Relaxed structures: LuCu4Al8

One point defect at a time was put into LuCu4Al8: Al vacancy (14-fold site); Al-on-Cu antisite; Lu-on-Cu antisite. The perfect cell has 26 atoms. Its lattice was held, and the atoms relaxed.

LuCu4Al8 (Immm), relaxed in PBE (VASP):
{"group": "Immm", "cell": {"a": 5.111, "b": 8.803, "c": 8.803}, "sites": [["Al", "4g", 0, 0.347, 0], ["Al", "4h", 0, 0.2824, 0.5], ["Al", "4i", 0, 0, 0.3474], ["Al", "4j", 0, 0.5, 0.2823], ["Cu", "8k", 0.25, 0.25, 0.25], ["Lu", "2a", 0, 0, 0]]}

A neutral Al vacancy (14-fold site) in LuCu4Al8 (Immm), 26-atom cell, relaxed in PBE (VASP):
25
Lattice="4.4016 -4.4016 2.5556 4.4016 4.4016 -2.5556 4.4016 4.4016 7.6668" pbc="T T T"
Al 6.335 4.381 -0.087
Lu 0.04 0 0
Al 5.722 0 0
Al 4.378 2.412 0.002
Cu 6.614 -2.147 1.259
Cu 6.613 2.219 1.282
Cu 6.585 6.584 1.287
Al 4.407 -1.332 2.518
Al 4.38 1.339 2.517
Al 6.92 0.005 2.553
Al 8.81 1.933 2.56
Lu 4.409 4.402 2.556
Al 7.437 4.402 2.556
Cu 6.576 -2.17 3.831
Cu 6.585 2.22 3.825
Cu 6.613 6.585 3.829
Al 5.753 0 5.111
Al 4.409 2.469 5.106
Al 8.782 3.063 5.15
Al 8.809 5.734 5.148
Al 6.335 4.422 5.198
Cu 6.576 2.17 6.392
Cu 11.015 6.548 6.408
Al 6.92 -0.005 7.67
Al 8.779 1.99 7.665

A neutral Al-on-Cu antisite in LuCu4Al8 (Immm), 26-atom cell, relaxed in PBE (VASP):
26
Lattice="4.4016 -4.4016 2.5556 4.4016 4.4016 -2.5556 4.4016 4.4016 7.6668" pbc="T T T"
Al 2.201 2.201 -1.278
Lu 0 0 0
Al 5.728 0.048 -0.012
Al 4.447 2.52 0.032
Al 6.323 4.426 -0.003
Cu 2.201 -2.201 1.278
Cu 2.212 2.209 1.252
Cu 6.617 2.222 1.283
Al 7.465 4.4 2.545
Al 4.357 -1.309 2.567
Al 6.905 0.05 2.583
Al 4.403 1.351 2.568
Al 8.821 1.931 2.551
Lu 4.402 4.402 2.556
Cu 2.201 2.201 3.833
Cu 6.602 2.201 3.833
Al 5.74 0.002 5.122
Al 4.384 2.471 5.116
Al 8.802 3.05 5.099
Al 6.3 4.351 5.084
Al 8.848 5.711 5.1
Cu 6.588 2.179 6.384
Cu 10.993 2.193 6.415
Al 8.758 1.881 7.634
Al 6.882 -0.024 7.67
Al 7.477 4.353 7.679

A neutral Lu-on-Cu antisite in LuCu4Al8 (Immm), 26-atom cell, relaxed in PBE (VASP):
26
Lattice="4.4016 -4.4016 2.5556 4.4016 4.4016 -2.5556 4.4016 4.4016 7.6668" pbc="T T T"
Lu 2.201 2.201 -1.278
Lu 0 0 0
Al 5.733 0.116 -0.026
Al 6.345 4.455 -0.017
Al 4.495 2.56 0.075
Cu 2.201 -2.201 1.278
Cu 6.606 2.284 1.303
Al 7.479 4.379 2.525
Al 4.311 -1.281 2.608
Al 6.909 0.115 2.6
Al 4.415 1.376 2.6
Al 8.832 1.931 2.551
Lu 4.402 4.402 2.556
Cu 6.533 6.491 3.722
Cu 2.201 2.201 3.833
Cu 6.602 2.201 3.833
Cu 6.672 -2.09 3.945
Al 5.726 0.023 5.142
Al 4.373 2.47 5.116
Al 8.79 3.025 5.067
Al 6.296 4.287 5.067
Al 8.894 5.682 5.058
Cu 6.599 2.117 6.364
Al 8.71 1.841 7.591
Al 6.86 -0.053 7.684
Al 7.472 4.286 7.693
